Relaxed structures: ScTaO4

A uniaxial stress strained ScTaO4 along [100]. Positive strain is tensile. Indices refer to the conventional cell of the ordered crystal (Cmc21). The atoms and the rest of the lattice relaxed, so that the only stress is the imposed one.

ScTaO4 (Cmc21), -1.2% uniaxial strain along [100], relaxed in r2SCAN (VASP):
{"group": "Cmc2_1", "cell": {"a": 3.689, "b": 15.808, "c": 5.22}, "sites": [["O", "4a", 0, 0.1077, 0.8172], ["O", "4a", 0, 0.2924, 0.4412], ["O", "4a", 0, 0.3307, 0.9344], ["O", "4a", 0, 0.4908, 0.523], ["Sc", "4a", 0, 0.2098, 0.1338], ["Ta", "4a", 0, 0.4124, 0.217]]}

ScTaO4 (Cmc21), -1.2% uniaxial strain along [100], relaxed in PBE (Quantum ESPRESSO):
{"group": "Cmc2_1", "cell": {"a": 3.706, "b": 16.051, "c": 5.253}, "sites": [["O", "4a", 0, 0.1072, 0.8246], ["O", "4a", 0, 0.2924, 0.4429], ["O", "4a", 0, 0.3292, 0.9404], ["O", "4a", 0, 0.4964, 0.5073], ["Sc", "4a", 0, 0.2125, 0.1319], ["Ta", "4a", 0, 0.412, 0.2196]]}

ScTaO4 (Cmc21), +1.2% uniaxial strain along [100], relaxed in r2SCAN (VASP):
{"group": "Cmc2_1", "cell": {"a": 3.778, "b": 15.51, "c": 5.216}, "sites": [["O", "4a", 0, 0.1074, 0.8062], ["O", "4a", 0, 0.2922, 0.4398], ["O", "4a", 0, 0.331, 0.9344], ["O", "4a", 0, 0.4854, 0.5403], ["Sc", "4a", 0, 0.2094, 0.125], ["Ta", "4a", 0, 0.4125, 0.2209]]}

ScTaO4 (Cmc21), +1.2% uniaxial strain along [100], relaxed in PBE (Quantum ESPRESSO):
{"group": "Cmc2_1", "cell": {"a": 3.796, "b": 15.751, "c": 5.261}, "sites": [["O", "4a", 0, 0.1077, 0.8137], ["O", "4a", 0, 0.2917, 0.44], ["O", "4a", 0, 0.3305, 0.9394], ["O", "4a", 0, 0.4901, 0.5291], ["Sc", "4a", 0, 0.2125, 0.12], ["Ta", "4a", 0, 0.412, 0.2243]]}

ScTaO4 (Cmc21), +2.4% uniaxial strain along [100], relaxed in r2SCAN (VASP):
{"group": "Cmc2_1", "cell": {"a": 3.823, "b": 15.395, "c": 5.212}, "sites": [["O", "4a", 0, 0.1071, 0.8025], ["O", "4a", 0, 0.2921, 0.4393], ["O", "4a", 0, 0.3309, 0.935], ["O", "4a", 0, 0.4837, 0.5456], ["Sc", "4a", 0, 0.2093, 0.1213], ["Ta", "4a", 0, 0.4124, 0.2229]]}

ScTaO4 (Cmc21), +2.4% uniaxial strain along [100], relaxed in PBE (Quantum ESPRESSO):
{"group": "Cmc2_1", "cell": {"a": 3.841, "b": 15.621, "c": 5.261}, "sites": [["O", "4a", 0, 0.1075, 0.8098], ["O", "4a", 0, 0.2914, 0.4387], ["O", "4a", 0, 0.3309, 0.9395], ["O", "4a", 0, 0.4877, 0.5372], ["Sc", "4a", 0, 0.2124, 0.1147], ["Ta", "4a", 0, 0.4121, 0.2266]]}

ScTaO4 (Cmc21), +2.4% uniaxial strain along [100], other dimensions held, relaxed in r2SCAN (VASP):
{"group": "Cmc2_1", "cell": {"a": 3.823, "b": 15.646, "c": 5.219}, "sites": [["O", "4a", 0, 0.1074, 0.8076], ["O", "4a", 0, 0.2924, 0.4403], ["O", "4a", 0, 0.3304, 0.9382], ["O", "4a", 0, 0.4883, 0.5345], ["Sc", "4a", 0, 0.2108, 0.1219], ["Ta", "4a", 0, 0.4121, 0.2241]]}

ScTaO4 (Cmc21), +2.4% uniaxial strain along [100], other dimensions held, relaxed in PBE (Quantum ESPRESSO):
{"group": "Cmc2_1", "cell": {"a": 3.841, "b": 15.891, "c": 5.258}, "sites": [["O", "4a", 0, 0.1075, 0.8146], ["O", "4a", 0, 0.2918, 0.44], ["O", "4a", 0, 0.3303, 0.9428], ["O", "4a", 0, 0.4923, 0.5256], ["Sc", "4a", 0, 0.2138, 0.1162], ["Ta", "4a", 0, 0.4118, 0.2275]]}
